Orthorhombic TiWCo5Pt from first principles

TiWCo5Pt was built from TiNbCo5Al (Pmm2; itself made from TiCo3 by substitution) by replacing Al by Pt, then replacing Nb by W.

Our DFT code relaxed the cell in r2SCAN, with our DFT code's soft PAW datasets, plane waves to 500 eV, Gaussian smearing of 0.1 eV. A copy was also relaxed with the hybrid HSE06 (our DFT code) and PBEsol (our DFT code).

Computing times, on virtual CPUs of a shared AMD EPYC server
Method | k-points | One run
r2SCAN (our DFT code) | 10×10×5 | 2.9 min on 1 CPU
PBEsol (our DFT code) | 10×10×5 | 2 min on 1 CPU
mBEEF (VASP) | 10×10×5 | not given
r2SCAN (our DFT code, second run) | 10×10×5 | 1.9 min on 1 CPU
HSEsol (our DFT code) | 8×8×4 | 2.9 min on 4 CPUs
HSE06 (our DFT code) | 8×8×4 | 3.3 min on 4 CPUs
One run is the wall time to compute the 8-atom cell from scratch, at fixed geometry with those k-points, plus any analysis of its bands, orbitals and charges, which differs between methods.

The properties listed below are for a state with no moment on Co. HSE06 tends to make a metal's bands too wide and its moments too large, so a GGA is often nearer to measurement. The density of states is a broadened average over interpolated bands, and can be 20% or more from the value at the Fermi level itself.

The crystal is orthorhombic (Pmm2). Its primitive cell in POSCAR format:
TiWCo5Pt
1.0
3.6418 0 0
0 3.5812 0
0 0 7.2796
Pt Ti Co W
1 1 5 1
Direct
0.5 0 0.2524
0 0 0.5129
0 0.5 0.242
0.5 0.5 0.9921
0.5 0 0.7536
0 0.5 0.7533
0.5 0.5 0.5087
0 0 0.985

At 0 K, PBEsol finds no imaginary vibration at the zone centre.

Formation energy (eV/atom): r2SCAN gives −0.112, HSE06 gives 0.184, PBEsol gives −0.296
Volume per atom (Å³): r2SCAN gives 11.87, HSE06 gives 11.71, PBEsol gives 11.74
Bulk modulus (GPa): r2SCAN gives 270, HSE06 gives 278, PBEsol gives 274
Density of states at E_F (states/eV per atom): r2SCAN gives 0.80, HSE06 gives 0.47, PBEsol gives 0.89
Shear modulus (GPa): r2SCAN gives 156, HSE06 gives 160, PBEsol gives 158
Debye temperature from elasticity (K): r2SCAN gives 510, HSE06 gives 515, PBEsol gives 512

It has no band gap in r2SCAN, and the states at the Fermi level are mainly Co d. It has none in HSEsol or HSE06 either.